Relaxed structures: DyOs2Si2

The amount of Fe in DyOs2Si2 was varied, by putting it in place of one Os atom in cells of 25 and 10 atoms. In each cell the atoms and the lattice relaxed.

DyOs2Si2 (I4/mmm), spin-polarized, relaxed in PBEsol (our DFT code):
{"group": "I4/mmm", "cell": {"a": 4.116, "c": 9.655}, "sites": [["Dy", "2a", 0, 0, 0], ["Os", "4d", 0, 0.5, 0.25], ["Si", "4e", 0, 0, 0.3736]]}

DyOs2Si2 (I4/mmm), spin-polarized, relaxed in r2SCAN (VASP):
{"group": "I4/mmm", "cell": {"a": 4.169, "c": 9.634}, "sites": [["Dy", "2a", 0, 0, 0], ["Os", "4d", 0, 0.5, 0.25], ["Si", "4e", 0, 0, 0.3704]]}

DyOs2Si2 (I4/mmm), spin-polarized, relaxed in MS0 (VASP):
{"group": "I4/mmm", "cell": {"a": 4.125, "c": 9.674}, "sites": [["Dy", "2a", 0, 0, 0], ["Os", "4d", 0, 0.5, 0.25], ["Si", "4e", 0, 0, 0.3738]]}

Fe substituting for Os in DyOs2Si2 (I4/mmm), 25% Fe, spin-polarized, relaxed in PBEsol (our DFT code):
10
Lattice="-2.0288 -2.0288 4.8236 2.0288 2.0288 4.8236 -4.0594 4.0594 0" pbc="T T T"
Dy -4.058 4.058 0
Si -2.088 2.031 1.226
Os -2.029 0 2.412
Fe -4.059 2.03 2.412
Os 0 2.029 2.412
Os -2.03 4.059 2.412
Si -4.058 4.001 3.598
Dy -2.031 2.031 4.824
Si -4.001 4.058 6.05
Si -2.031 2.088 8.421

Fe substituting for Os in DyOs2Si2 (I4/mmm), 25% Fe, spin-polarized, relaxed in r2SCAN (VASP):
10
Lattice="-2.0504 -2.0504 4.895 2.0504 2.0504 4.895 -4.097 4.097 0" pbc="T T T"
Dy -0.001 0.001 0
Si -2.053 2.048 1.247
Os -2.049 -0.001 2.448
Fe -4.098 2.048 2.448
Os 0.001 2.049 2.448
Os -2.048 4.098 2.448
Si -4.097 4.093 3.649
Dy -2.048 2.048 4.895
Si -4.093 4.097 6.142
Si -2.048 2.053 8.544
